Trigonal Sn2Ge5S7 from first principles

This crystal was derived from Sn2Ge5Te7 (R-3m; itself made from GeTe by substitution) by replacing Te by S.

We optimised the atoms and lattice with plane-wave r2SCAN in VASP, keeping the symmetry. For comparison we relaxed it with PBEsol (VASP) and the machine-learned potential PET-OMAD-S.

Computing times, on virtual CPUs of a shared Intel Xeon server
Method | k-points | One run
r2SCAN (VASP) | 8×8×8 | 6 min on 16 CPUs
PBEsol (VASP) | 8×8×8 | 2.4 min on 12 CPUs
rSCAN (VASP) | 8×8×8 | 50 min on 2 CPUs
TASK (VASP) | 8×8×8 | 7 min on 8 CPUs
HSE06 (VASP) | 4×4×4 | 57 min on 16 CPUs
sX-LDA (VASP) | 4×4×4 | 80 min on 16 CPUs
PET-OMAD-S | n/a | under 1 s on 1 CPU
One run is the wall time to compute the 14-atom cell from scratch, at fixed geometry with those k-points, plus any analysis of its bands, orbitals and charges, which differs between methods.

A machine-learned potential finds that this structure, once disturbed, distorts and gains at least 26 meV per atom. The formation energy's elemental references include the S8 molecule.

{"space_group": "R-3m (No. 166, hexagonal axes)", "abc_angstrom": [3.887, 3.887, 67.159], "angles": [90, 90, 120], "sites": [["Ge", "6c", 0, 0, 0.0683], ["Ge", "3b", 0, 0, 0.5], ["Ge", "6c", 0, 0, 0.3561], ["Sn", "6c", 0, 0, 0.2158], ["S", "6c", 0, 0, 0.4244], ["S", "6c", 0, 0, 0.1439], ["S", "6c", 0, 0, 0.2878], ["S", "3a", 0, 0, 0]]}

Sn has 6 S at 2.86 Å; Ge has 6 S at 2.71 to 2.72 Å.

Method | Formation energy (eV/atom) | Volume per atom (Å³) | Bulk modulus (GPa)
r2SCAN | −0.206 | 20.92 | n/a
PBEsol | −0.315 | 20.26 | n/a
PET-OMAD-S | −0.324 | 20.25 | 67

It has no band gap in r2SCAN. Local-orbital LDA in the program SIESTA disagrees on the formation energy, giving −0.535 eV/atom.

At 0 K, PET-OMAD-S finds it unstable, with imaginary vibration at the zone centre (down to 78i cm⁻¹).